Tetragonal Mo4GaGe from first principles

Mo4GaGe was modelled from V4GaGe (P4/mmm) by replacing V by Mo.

How was it computed?
Structure relaxed by r2SCAN in our DFT code. Relaxed separately: PBEsol (our DFT code).

Computing times, on virtual CPUs of a shared Intel Xeon server
Method | k-points | One run
r2SCAN (our DFT code) | 12×12×5 | 71 s on 1 CPU
PBEsol (our DFT code) | 12×12×5 | 49 s on 1 CPU
SCAN+rVV10 (VASP) | 12×12×5 | not given
rSCAN (GPAW) | 12×12×5 | not given
HSE06 (our DFT code) | 10×10×4 | 84 s on 4 CPUs
HISS+SOC (our DFT code) | 10×10×4 | 2.3 min on 16 CPUs
One run is the wall time to compute the 6-atom cell from scratch, at fixed geometry with those k-points, plus any analysis of its bands, orbitals and charges, which differs between methods.

The plasma energy is the unscreened one, from the bands' slopes on the Fermi surface, which was sampled on a fine grid of its own, and not on the k-mesh. It is not the plasmon's energy, which is shifted by transitions between bands. Among metals that have been measured, Drude fits to optical data mostly come within 10% of such values for simple and noble metals. They are up to about 40% lower for transition metals and their compounds, and lower still for strongly correlated ones. The mean over directions is a root mean square. The resistivity is only the part that phonons cause in a perfect, ordered crystal, by the Boltzmann equation with harmonic phonons and no thermal expansion. In tests, half of 74 compounds measured 1.1 to 2 times r2SCAN's value, or 1.2 to 2.1 times PBEsol's, in part from their defects. A quarter measured more, carbides often several times as much, and a few about a third less than was computed. With a mean free path under about 3 nm a real metal's resistivity begins to saturate. That is left out, and may be why PBEsol puts titanium's and vanadium's about 25% high. Vanadium's is 60% high in r2SCAN, which makes its coupling too strong. The mean over directions is the inverse of the mean conductivity, and is near a polycrystal's value.

Where are the atoms?
The crystal is tetragonal (P4/mmm). Its primitive cell in extended XYZ format, in Å:
6
Lattice="3.231 0 0 0 3.231 0 0 0 8.7303" pbc="T T T"
Mo 0 0 2.868
Mo 0 0 5.863
Mo 1.615 1.615 1.502
Mo 1.615 1.615 7.228
Ga 0 0 0
Ge 1.615 1.615 4.365

What does the calculation predict?
Method | Formation energy (eV/atom) | Volume per atom (Å³) | Resistivity from phonons at 300 K (mean over directions), in μΩ cm | Drude plasma energy (mean over directions), in eV
r2SCAN | −0.038 | 15.19 | 53.9 | 5.06
PBEsol | −0.083 | 14.92 | 42.9 | 4.86

It has no band gap in r2SCAN, and the states at the Fermi level are mainly Mo d. It has none in HSE06 or HISS+SOC either.

What is known of its stability?
At 0 K, r2SCAN finds no imaginary vibration in a supercell of 192 atoms.